Relaxed structures: Sr2MnO4

One point defect at a time was put into Sr2MnO4: O vacancy (next to 1 Mn); Sr vacancy; Mn-on-Sr antisite. The perfect cell has 28 atoms. Its lattice was held, and the atoms relaxed.

Sr2MnO4 (I4/mmm), spin-polarized, relaxed in r2SCAN (VASP):
{"group": "I4/mmm", "cell": {"a": 3.787, "c": 12.516}, "sites": [["Mn", "2a", 0, 0, 0], ["O", "4c", 0, 0.5, 0], ["O", "4e", 0, 0, 0.1552], ["Sr", "4e", 0, 0, 0.3558]]}

A neutral O vacancy (next to 1 Mn) in Sr2MnO4 (I4/mmm), 28-atom cell, spin-polarized, relaxed in r2SCAN (VASP):
27
Lattice="1.8935 -1.8935 -6.258 -0.0002 -7.574 0 -7.574 -0.0002 0" pbc="T T T"
O -1.886 -7.597 -6.216
O -3.764 -1.902 -6.216
Mn -1.892 -1.895 -6.197
Mn -5.679 -5.683 -6.147
Sr 0.011 -3.799 -4.592
Sr -3.795 -7.566 -4.476
Sr 0.01 -7.565 -4.449
Sr -3.796 -3.798 -4.449
O -1.858 -5.652 -4.29
O -5.709 -1.929 -4.29
O -1.862 -1.925 -4.261
O -5.734 -5.627 -4.139
O -3.791 -7.57 -1.961
O 0.003 -7.567 -1.966
O -3.794 -3.79 -1.966
Sr -1.977 -5.766 -1.784
Sr -5.595 -1.81 -1.784
Sr -1.981 -1.806 -1.803
Sr -5.6 -5.761 -1.742
O -0.002 -5.682 -0.062
O -5.679 -3.785 -0.062
O -1.886 -3.78 -0.122
O -0.007 -1.901 -0.122
Mn 0.001 -7.578 -0.025
Mn -3.783 -3.788 -0.025
O -3.781 -1.872 -0.001
O -1.915 -0.006 -0.001

A neutral O vacancy (next to 1 Mn) in Sr2MnO4 (I4/mmm), 28-atom cell, spin-polarized, relaxed in PBEsol (VASP):
27
Lattice="1.8779 -1.8779 -6.2255 0.0004 -7.5114 0 -7.5114 0.0004 0" pbc="T T T"
O -1.871 -7.525 -6.185
O -3.742 -1.884 -6.185
Mn -1.878 -1.878 -6.165
Mn -5.631 -5.635 -6.118
Sr 0.008 -3.763 -4.563
Sr -3.76 -7.506 -4.451
Sr 0.007 -7.507 -4.424
Sr -3.76 -3.762 -4.424
O -1.845 -5.607 -4.257
O -5.66 -1.91 -4.257
O -1.848 -1.907 -4.229
O -5.677 -5.589 -4.138
O -3.761 -7.506 -1.963
O 0.005 -7.503 -1.963
O -3.764 -3.76 -1.963
Sr -1.958 -5.715 -1.776
Sr -5.552 -1.797 -1.776
Sr -1.961 -1.794 -1.792
Sr -5.555 -5.711 -1.739
O -0.001 -5.626 -0.058
O -5.64 -3.754 -0.058
O -1.864 -3.75 -0.113
O -0.005 -1.892 -0.113
Mn 0.002 -7.513 -0.025
Mn -3.753 -3.757 -0.025
O -3.751 -1.865 -0.002
O -1.89 -0.005 -0.002

A neutral Sr vacancy in Sr2MnO4 (I4/mmm), 28-atom cell, spin-polarized, relaxed in r2SCAN (VASP):
27
Lattice="1.8935 -1.8935 -6.258 -0.0002 -7.574 0 -7.574 -0.0002 0" pbc="T T T"
O 0.01 -5.693 -6.217
Mn -1.908 -5.635 -6.199
Mn 1.782 -5.569 -6.169
O -5.668 -3.797 -6.217
Mn 1.848 -1.879 -6.199
Sr -3.784 -7.577 -4.499
Sr -0.016 -7.598 -4.452
Sr -3.763 -3.772 -4.452
O -5.562 -5.799 -4.373
O -1.962 -1.825 -4.375
O -1.972 -5.773 -4.347
O -5.588 -1.816 -4.347
O -3.756 -7.605 -1.947
O -0.02 -7.617 -1.947
O -3.745 -3.767 -1.947
Sr -5.707 -5.654 -1.803
Sr -1.863 -5.65 -1.839
Sr -5.711 -1.925 -1.839
Sr -1.887 -1.9 -1.765
O 0.032 -3.819 -1.735
O -5.682 -7.583 -0.065
O -3.778 -5.679 -0.065
O -1.888 -7.537 -0.023
O -0.011 -5.712 -0.022
O -5.649 -3.776 -0.022
O -3.824 -1.899 -0.023
Mn -3.777 -0.01 -0.013

A neutral Sr vacancy in Sr2MnO4 (I4/mmm), 28-atom cell, spin-polarized, relaxed in PBEsol (VASP) (doubtful):
27
Lattice="1.8779 -1.8779 -6.2255 0.0004 -7.5114 0 -7.5114 0.0004 0" pbc="T T T"
Mn -1.894 -5.594 -6.169
O 0.009 -5.632 -6.166
O -5.635 -3.764 -6.166
Mn -1.858 -1.898 -6.206
Mn 1.839 -1.861 -6.169
Mn 1.754 -5.509 -6.138
Sr -3.744 -7.523 -4.475
Sr -0.027 -7.56 -4.424
O -5.51 -5.756 -4.37
Sr -3.707 -3.728 -4.424
O -1.952 -5.723 -4.324
O -5.544 -1.803 -4.324
O -1.965 -1.791 -4.334
O -0.024 -7.569 -1.948
O -3.731 -7.536 -1.948
O -3.698 -3.731 -1.948
Sr -5.643 -5.623 -1.795
Sr -1.859 -5.619 -1.828
Sr -5.648 -1.896 -1.828
Sr -1.894 -1.861 -1.786
O 0.028 -3.783 -1.705
O -5.641 -7.527 -0.073
O -3.74 -5.626 -0.073
O -1.878 -7.482 -0.016
O -0.013 -5.675 -0.039
O -5.592 -3.742 -0.039
O -3.784 -1.877 -0.016

A neutral Mn-on-Sr antisite in Sr2MnO4 (I4/mmm), 28-atom cell, spin-polarized, relaxed in r2SCAN (VASP):
28
Lattice="1.8935 -1.8935 -6.258 -0.0002 -7.574 0 -7.574 -0.0002 0" pbc="T T T"
Mn -1.877 -5.686 -6.232
O 0.032 -5.711 -6.248
O -5.65 -3.82 -6.248
Mn -5.675 -1.91 -6.232
Mn -5.687 -5.674 -6.102
O -1.822 -3.8 -6.122
O 0.013 -1.965 -6.122
Sr -3.743 -7.618 -4.453
Sr -0.011 -7.57 -4.437
Sr -3.791 -3.776 -4.437
Mn -0.329 -3.458 -4.365
O -5.586 -5.775 -4.308
O -1.937 -5.737 -4.329
O -5.624 -1.85 -4.329
O -1.88 -1.907 -4.296
O -0.039 -3.748 -2.383
O -3.74 -7.621 -1.921
O -0.033 -7.59 -1.921
O -3.771 -3.754 -1.921
Sr -5.726 -5.635 -1.83
Sr -1.85 -5.642 -1.842
Sr -5.719 -1.937 -1.842
Sr -1.864 -1.923 -1.748
O 0.001 -5.671 -0.057
O -5.69 -3.789 -0.057
O -3.769 -5.698 -0.032
O -5.663 -0.018 -0.032
Mn -3.779 -0.008 -0.023

A neutral Mn-on-Sr antisite in Sr2MnO4 (I4/mmm), 28-atom cell, spin-polarized, relaxed in PBEsol (VASP):
28
Lattice="1.8779 -1.8779 -6.2255 0.0004 -7.5114 0 -7.5114 0.0004 0" pbc="T T T"
Mn -1.857 -5.652 -6.197
O 0.039 -5.666 -6.205
O -5.601 -3.794 -6.205
Mn -5.614 -1.898 -6.197
O -1.801 -3.769 -6.075
O 0.013 -1.954 -6.075
Mn -5.637 -5.63 -6.014
Sr -3.703 -7.563 -4.428
Sr -0.004 -7.505 -4.41
Sr -3.762 -3.751 -4.41
Mn -0.404 -3.351 -4.36
O -1.935 -5.71 -4.299
O -1.851 -1.904 -4.252
O -5.557 -1.82 -4.299
O -5.514 -5.752 -4.242
O -0.068 -3.687 -2.515
O -3.702 -7.564 -1.924
O -0.036 -7.529 -1.918
O -3.738 -3.719 -1.918
Sr -5.669 -5.597 -1.808
Sr -1.832 -5.594 -1.838
Sr -5.673 -1.923 -1.838
Sr -1.85 -1.906 -1.718
O 0.002 -5.617 -0.063
O -5.649 -3.757 -0.063
O -3.734 -5.654 -0.038
O -5.613 -0.021 -0.038
Mn -3.744 -0.012 -0.036
